Relaxed structures: La3TaO7

A uniaxial stress strained La3TaO7 along [100]. Positive strain is tensile. The atoms and the rest of the lattice relaxed, so that the only stress is the imposed one.

La3TaO7 (Cmcm), relaxed in N12 (VASP):
{"group": "Cmcm", "cell": {"a": 11.067, "b": 7.537, "c": 7.726}, "sites": [["La", "4a", 0, 0, 0], ["La", "8g", 0.2284, 0.2939, 0.25], ["O", "4c", 0, 0.4408, 0.25], ["O", "8g", 0.1302, 0.0227, 0.25], ["O", "16h", 0.1244, 0.3139, 0.5308], ["Ta", "4b", 0, 0.5, 0]]}

La3TaO7 (Cmcm), relaxed in r2SCAN+D3(BJ)+SOC (our DFT code):
{"group": "Cmcm", "cell": {"a": 11.181, "b": 7.537, "c": 7.752}, "sites": [["La", "4a", 0, 0, 0], ["La", "8g", 0.2266, 0.3002, 0.25], ["O", "4c", 0, 0.4354, 0.25], ["O", "8g", 0.1299, 0.0257, 0.25], ["O", "16h", 0.1244, 0.3149, 0.5343], ["Ta", "4b", 0, 0.5, 0]]}

La3TaO7 (Cmcm), -1% uniaxial strain along [100], relaxed in r2SCAN (our DFT code):
{"group": "Cmcm", "cell": {"a": 11.087, "b": 7.612, "c": 7.806}, "sites": [["La", "4a", 0, 0, 0], ["La", "8g", 0.2273, 0.2962, 0.25], ["O", "4c", 0, 0.4391, 0.25], ["O", "8g", 0.1301, 0.0235, 0.25], ["O", "16h", 0.1246, 0.3149, 0.5321], ["Ta", "4b", 0, 0.5, 0]]}

La3TaO7 (Cmcm), -1% uniaxial strain along [100], relaxed in PBEsol (our DFT code):
{"group": "Cmcm", "cell": {"a": 10.996, "b": 7.543, "c": 7.769}, "sites": [["La", "4a", 0, 0, 0], ["La", "8g", 0.2269, 0.2963, 0.25], ["O", "4c", 0, 0.4382, 0.25], ["O", "8g", 0.1297, 0.0234, 0.25], ["O", "16h", 0.1253, 0.3129, 0.5322], ["Ta", "4b", 0, 0.5, 0]]}

La3TaO7 (Cmcm), -1% uniaxial strain along [100], relaxed in N12 (VASP):
{"group": "Cmcm", "cell": {"a": 10.956, "b": 7.57, "c": 7.753}, "sites": [["La", "4a", 0, 0, 0], ["La", "8g", 0.2286, 0.2921, 0.25], ["O", "4c", 0, 0.4423, 0.25], ["O", "8g", 0.1302, 0.0217, 0.25], ["O", "16h", 0.1248, 0.3138, 0.5299], ["Ta", "4b", 0, 0.5, 0]]}

La3TaO7 (Cmcm), -1% uniaxial strain along [100], relaxed in r2SCAN+D3(BJ)+SOC (our DFT code):
{"group": "Cmcm", "cell": {"a": 11.069, "b": 7.571, "c": 7.781}, "sites": [["La", "4a", 0, 0, 0], ["La", "8g", 0.2269, 0.2981, 0.25], ["O", "4c", 0, 0.4372, 0.25], ["O", "8g", 0.1299, 0.0245, 0.25], ["O", "16h", 0.1247, 0.3147, 0.5333], ["Ta", "4b", 0, 0.5, 0]]}

La3TaO7 (Cmcm), -0.5% uniaxial strain along [100], relaxed in r2SCAN (our DFT code):
{"group": "Cmcm", "cell": {"a": 11.143, "b": 7.596, "c": 7.792}, "sites": [["La", "4a", 0, 0, 0], ["La", "8g", 0.2271, 0.2972, 0.25], ["O", "4c", 0, 0.4383, 0.25], ["O", "8g", 0.1301, 0.0241, 0.25], ["O", "16h", 0.1244, 0.315, 0.5325], ["Ta", "4b", 0, 0.5, 0]]}

La3TaO7 (Cmcm), -0.5% uniaxial strain along [100], relaxed in PBEsol (our DFT code):
{"group": "Cmcm", "cell": {"a": 11.052, "b": 7.526, "c": 7.754}, "sites": [["La", "4a", 0, 0, 0], ["La", "8g", 0.2268, 0.2973, 0.25], ["O", "4c", 0, 0.4373, 0.25], ["O", "8g", 0.1297, 0.024, 0.25], ["O", "16h", 0.1251, 0.313, 0.5328], ["Ta", "4b", 0, 0.5, 0]]}

La3TaO7 (Cmcm), -0.5% uniaxial strain along [100], relaxed in N12 (VASP):
{"group": "Cmcm", "cell": {"a": 11.011, "b": 7.553, "c": 7.74}, "sites": [["La", "4a", 0, 0, 0], ["La", "8g", 0.2285, 0.2931, 0.25], ["O", "4c", 0, 0.4415, 0.25], ["O", "8g", 0.1302, 0.0222, 0.25], ["O", "16h", 0.1246, 0.3139, 0.5303], ["Ta", "4b", 0, 0.5, 0]]}

La3TaO7 (Cmcm), -0.5% uniaxial strain along [100], relaxed in r2SCAN+D3(BJ)+SOC (our DFT code):
{"group": "Cmcm", "cell": {"a": 11.125, "b": 7.554, "c": 7.767}, "sites": [["La", "4a", 0, 0, 0], ["La", "8g", 0.2267, 0.2992, 0.25], ["O", "4c", 0, 0.4363, 0.25], ["O", "8g", 0.1299, 0.0251, 0.25], ["O", "16h", 0.1246, 0.3148, 0.5338], ["Ta", "4b", 0, 0.5, 0]]}

La3TaO7 (Cmcm), +0.5% uniaxial strain along [100], relaxed in r2SCAN (our DFT code):
{"group": "Cmcm", "cell": {"a": 11.255, "b": 7.563, "c": 7.764}, "sites": [["La", "4a", 0, 0, 0], ["La", "8g", 0.2268, 0.2992, 0.25], ["O", "4c", 0, 0.4366, 0.25], ["O", "8g", 0.1301, 0.0252, 0.25], ["O", "16h", 0.124, 0.3151, 0.5335], ["Ta", "4b", 0, 0.5, 0]]}

La3TaO7 (Cmcm), +0.5% uniaxial strain along [100], relaxed in PBEsol (our DFT code):
{"group": "Cmcm", "cell": {"a": 11.163, "b": 7.493, "c": 7.726}, "sites": [["La", "4a", 0, 0, 0], ["La", "8g", 0.2265, 0.2993, 0.25], ["O", "4c", 0, 0.4355, 0.25], ["O", "8g", 0.1296, 0.0251, 0.25], ["O", "16h", 0.1247, 0.3131, 0.5338], ["Ta", "4b", 0, 0.5, 0]]}

La3TaO7 (Cmcm), +0.5% uniaxial strain along [100], relaxed in N12 (VASP):
{"group": "Cmcm", "cell": {"a": 11.122, "b": 7.521, "c": 7.714}, "sites": [["La", "4a", 0, 0, 0], ["La", "8g", 0.2283, 0.2947, 0.25], ["O", "4c", 0, 0.4401, 0.25], ["O", "8g", 0.1302, 0.0232, 0.25], ["O", "16h", 0.1242, 0.3139, 0.5312], ["Ta", "4b", 0, 0.5, 0]]}

La3TaO7 (Cmcm), +0.5% uniaxial strain along [100], relaxed in r2SCAN+D3(BJ)+SOC (our DFT code):
{"group": "Cmcm", "cell": {"a": 11.237, "b": 7.521, "c": 7.738}, "sites": [["La", "4a", 0, 0, 0], ["La", "8g", 0.2264, 0.3013, 0.25], ["O", "4c", 0, 0.4345, 0.25], ["O", "8g", 0.1299, 0.0263, 0.25], ["O", "16h", 0.1242, 0.3149, 0.5348], ["Ta", "4b", 0, 0.5, 0]]}

La3TaO7 (Cmcm), +1% uniaxial strain along [100], relaxed in r2SCAN (our DFT code):
{"group": "Cmcm", "cell": {"a": 11.311, "b": 7.547, "c": 7.75}, "sites": [["La", "4a", 0, 0, 0], ["La", "8g", 0.2267, 0.3002, 0.25], ["O", "4c", 0, 0.4358, 0.25], ["O", "8g", 0.1301, 0.0257, 0.25], ["O", "16h", 0.1239, 0.3151, 0.5339], ["Ta", "4b", 0, 0.5, 0]]}

La3TaO7 (Cmcm), +1% uniaxial strain along [100], relaxed in PBEsol (our DFT code):
{"group": "Cmcm", "cell": {"a": 11.219, "b": 7.477, "c": 7.712}, "sites": [["La", "4a", 0, 0, 0], ["La", "8g", 0.2264, 0.3003, 0.25], ["O", "4c", 0, 0.4346, 0.25], ["O", "8g", 0.1296, 0.0257, 0.25], ["O", "16h", 0.1246, 0.3132, 0.5342], ["Ta", "4b", 0, 0.5, 0]]}

La3TaO7 (Cmcm), +1% uniaxial strain along [100], relaxed in N12 (VASP):
{"group": "Cmcm", "cell": {"a": 11.177, "b": 7.506, "c": 7.701}, "sites": [["La", "4a", 0, 0, 0], ["La", "8g", 0.2281, 0.2955, 0.25], ["O", "4c", 0, 0.4394, 0.25], ["O", "8g", 0.1302, 0.0236, 0.25], ["O", "16h", 0.1241, 0.3139, 0.5315], ["Ta", "4b", 0, 0.5, 0]]}

La3TaO7 (Cmcm), +1% uniaxial strain along [100], relaxed in r2SCAN+D3(BJ)+SOC (our DFT code):
{"group": "Cmcm", "cell": {"a": 11.293, "b": 7.505, "c": 7.724}, "sites": [["La", "4a", 0, 0, 0], ["La", "8g", 0.2263, 0.3023, 0.25], ["O", "4c", 0, 0.4336, 0.25], ["O", "8g", 0.1299, 0.0268, 0.25], ["O", "16h", 0.124, 0.315, 0.5353], ["Ta", "4b", 0, 0.5, 0]]}

La3TaO7 (Cmcm), +1% uniaxial strain along [100], other dimensions held, relaxed in r2SCAN (our DFT code):
{"group": "Cmcm", "cell": {"a": 11.311, "b": 7.579, "c": 7.778}, "sites": [["La", "4a", 0, 0, 0], ["La", "8g", 0.227, 0.2983, 0.25], ["O", "4c", 0, 0.4381, 0.25], ["O", "8g", 0.1303, 0.0247, 0.25], ["O", "16h", 0.1238, 0.3151, 0.5326], ["Ta", "4b", 0, 0.5, 0]]}

La3TaO7 (Cmcm), +1% uniaxial strain along [100], other dimensions held, relaxed in PBEsol (our DFT code):
{"group": "Cmcm", "cell": {"a": 11.219, "b": 7.51, "c": 7.74}, "sites": [["La", "4a", 0, 0, 0], ["La", "8g", 0.2267, 0.2984, 0.25], ["O", "4c", 0, 0.4369, 0.25], ["O", "8g", 0.1298, 0.0246, 0.25], ["O", "16h", 0.1245, 0.3132, 0.5329], ["Ta", "4b", 0, 0.5, 0]]}

La3TaO7 (Cmcm), +1% uniaxial strain along [100], other dimensions held, relaxed in N12 (VASP):
{"group": "Cmcm", "cell": {"a": 11.177, "b": 7.537, "c": 7.727}, "sites": [["La", "4a", 0, 0, 0], ["La", "8g", 0.2285, 0.294, 0.25], ["O", "4c", 0, 0.4416, 0.25], ["O", "8g", 0.1303, 0.0228, 0.25], ["O", "16h", 0.124, 0.314, 0.5303], ["Ta", "4b", 0, 0.5, 0]]}

La3TaO7 (Cmcm), +1% uniaxial strain along [100], other dimensions held, relaxed in r2SCAN+D3(BJ)+SOC (our DFT code):
{"group": "Cmcm", "cell": {"a": 11.293, "b": 7.537, "c": 7.752}, "sites": [["La", "4a", 0, 0, 0], ["La", "8g", 0.2266, 0.3004, 0.25], ["O", "4c", 0, 0.4358, 0.25], ["O", "8g", 0.13, 0.0257, 0.25], ["O", "16h", 0.1239, 0.315, 0.534], ["Ta", "4b", 0, 0.5, 0]]}
